Ca2CrAs2O9 (P21/m)

The starting structure is that of Ca2AlP2O9 (P21/m), with Al replaced by Cr, and P replaced by As.

VASP relaxed the atoms and the lattice in PBE+U, with PBE PAW potentials (O, Ca_pv, Cr_pv, As), a 520 eV cutoff, Gaussian smearing of 0.05 eV, U = 3.7 eV on Cr d and 3×4×3 k-points along the computed cell's own vectors. r2SCAN was run once at that geometry, with no U, from the same starting spins. Its potential for Cr has the 3p shell in the core. The spins are collinear and spin–orbit coupling is left out, so no moment has an orbital part. An atom's moment is the part within a sphere round it, so the atoms' moments needn't add up to the cell's. In a test, such moments on V to Ni lay typically 0.2 to 0.4 μB from measured ordered moments. In a test, a search of spin orders like the one below ended with antiparallel spins for three in four known antiferromagnets, and with parallel ones for seven in eight ferromagnets.

Computing times, on virtual CPUs of a shared server
Method | k-points | Work | Runs | Total CPU time
PBE+U (VASP) | 3×4×3 | 1 cell of 28 atoms, relaxed | 3 | 2.7 h
r2SCAN (VASP) | 3×4×3 | 1 cell of 28 atoms, fixed geometry | 1 | 83 min
A total includes any relaxation, mostly from another method's geometry, and further runs for band edges, spin states, other properties or references, whose cells and meshes can differ.

A machine-learned potential finds that the relaxed structure, once disturbed, distorts and gains about 10 meV per atom or more. The PBE+U formation energy is against the pure elements, each relaxed by the same method but with no U on Cr. It includes the fitted corrections of Wang et al. (2021) that the Materials Project uses: −0.687 eV for each O and −1.999 eV for each Cr. In a test on known compounds, such values lay typically 0.05 eV per atom from measured enthalpies, and over 0.18 in one case of ten. It doesn't show whether the crystal is stable against other compounds.

The crystal is monoclinic (P21/m). Its 28-atom cell in extended XYZ format, in Å:
28
Lattice="8.0847 0 0.101 0 5.8424 0 -3.3365 0 7.8413" pbc="T T T"
O 2.76 2.987 1.545
O 1.988 0.065 6.397
O 1.988 2.856 6.397
O 2.76 5.777 1.545
O 0.536 1.461 4.349
O 4.212 4.382 3.593
O 3.342 1.461 4.425
O 1.406 4.382 3.517
O -2.198 0.093 5.347
O 6.947 3.014 2.595
O 6.947 5.75 2.595
O -2.198 2.828 5.347
O -3.111 1.461 7.66
O 7.859 4.382 0.282
O -0.366 1.461 7.041
O 5.114 4.382 0.901
O 4.853 1.461 0.891
O -0.104 4.382 7.051
Ca 3.996 4.382 5.928
Ca 0.752 1.461 2.014
Ca -0.555 4.382 4.615
Ca 5.303 1.461 3.327
Cr 4.042 2.921 0.05
Cr 4.042 0 0.05
As -2.042 1.461 6.379
As 6.79 4.382 1.564
As 1.922 1.461 5.322
As 2.826 4.382 2.62

Spin moments in μB, in the same order of atoms:
PBE+U: −0.05 −0.05 −0.05 −0.05 0.00 0.00 −0.01 −0.01 0.00 0.00 0.00 0.00 0.00 0.00 0.00 0.00 −0.15 −0.15 0.00 0.00 0.00 0.00 2.24 2.24 0.00 0.00 0.01 0.01
r2SCAN: −0.04 −0.04 −0.04 −0.04 0.00 0.00 −0.01 −0.01 0.00 0.00 0.00 0.00 0.00 0.00 0.02 0.02 −0.15 −0.15 0.00 0.00 0.00 0.00 2.17 2.17 0.00 0.00 0.01 0.01

Property | Method and value
Net spin moment of the 28-atom cell | PBE+U gives 4.00 μB, r2SCAN gives 3.99 μB
Formation energy | PBE+U gives −2.385 eV/atom
Volume | PBE+U gives 13.30 Å³ per atom

In PBE+U the state given has parallel spins, and a gap at the computed k-points. Its spins started with sizes of 4 μB on Cr. The crystal was first relaxed from a start with parallel spins, and one other pattern of signs was then tried at that geometry. The first state is the one given. The other had antiparallel spins that cancel, and lay 40 meV per atom of Cr above it. An order that wasn't tried may lie lower. The relaxation kept the symmetry of the atoms and their starting spins. Any distortions of under 0.02 Å were then averaged out.